Relaxed structures: HfTiO4

Films of HfTiO4 with (100) faces were cut to different thicknesses. Each has the bulk's composition, and bare surfaces. The in-plane lattice was held at the bulk's, and all atoms relaxed.

The (100) surface of HfTiO4 (I-4m2), 9.7 Å film, relaxed in PBEsol (Quantum ESPRESSO):
30
Lattice="3.8847 0 0 0 10.0407 0 0 0 20.756" pbc="T T F"
O 0 5.448 6.021
O 0 9.274 6.433
Hf 1.942 4.949 6.476
O 1.942 7.1 6.521
O 1.942 2.963 6.587
Ti 0 7.543 6.696
O 1.942 0.548 8.342
Hf 0 0.017 8.355
O 0 2.128 8.446
Ti 1.942 2.543 8.365
O 1.942 4.671 8.389
O 0 7.85 8.477
O 1.942 3.014 10.378
Hf 1.942 5.056 10.378
O 0 5.615 10.378
O 1.942 7.245 10.378
Ti 0 7.568 10.378
O 0 9.534 10.378
O 0 2.128 12.31
O 0 7.85 12.279
Hf 0 0.017 12.401
O 1.942 0.548 12.414
Ti 1.942 2.543 12.391
O 1.942 4.671 12.367
Ti 0 7.543 14.06
O 1.942 2.963 14.169
O 1.942 7.1 14.235
Hf 1.942 4.949 14.28
O 0 9.274 14.323
O 0 5.448 14.735
